La6ZnSiC2 (P4/mmm)

This crystal was modelled from La6ZnGeC2 (P4/mmm; itself made from La3AlC by substitution) by replacing Ge by Si.

We optimised the atoms and lattice with plane-wave PBEsol in VASP, keeping the symmetry. For comparison we relaxed it with the machine-learned potential SevenNet-l3i5.

Computing times, on virtual CPUs of a shared server
Method | k-points | One run
PBEsol (VASP) | 6×6×3 | 3.3 min on 4 CPUs
SevenNet-l3i5 | n/a | 1.1 s on 1 CPU
One run is the wall time to compute the 10-atom cell from scratch, at fixed geometry with those k-points, plus any analysis of its bands, orbitals and charges, which differs between methods.

A machine-learned potential finds that this structure, once disturbed, distorts and gains at least 52 meV per atom. The density of states is a broadened average over interpolated bands, and can be 20% or more from the value at the Fermi level itself. The formation energy's elemental references include diamond-cubic C.

The crystal is tetragonal, P4/mmm (No. 123), with a = 5.081 Å, c = 10.177 Å. Its sites are C 2h (1/2, 1/2, 0.2493); Zn 1b (0, 0, 1/2); Si 1a (0, 0, 0); La 4i (0, 1/2, 0.2446), 1c (1/2, 1/2, 0), 1d (1/2, 1/2, 1/2).

Property | Method and value
Formation energy (eV/atom) | PBEsol gives −0.152, SevenNet-l3i5 gives −0.256
Volume per atom (Å³) | PBEsol gives 26.27, SevenNet-l3i5 gives 27.64
Bulk modulus (GPa) | SevenNet-l3i5 gives 61
Density of states at E_F (states/eV per atom) | PBEsol gives 0.99

It has no band gap in PBEsol. LDA in the program GPAW has no result, as it didn't converge within the allowed steps.

At 0 K, SevenNet-l3i5 finds it unstable, with imaginary vibration at the zone centre (down to 36i cm⁻¹).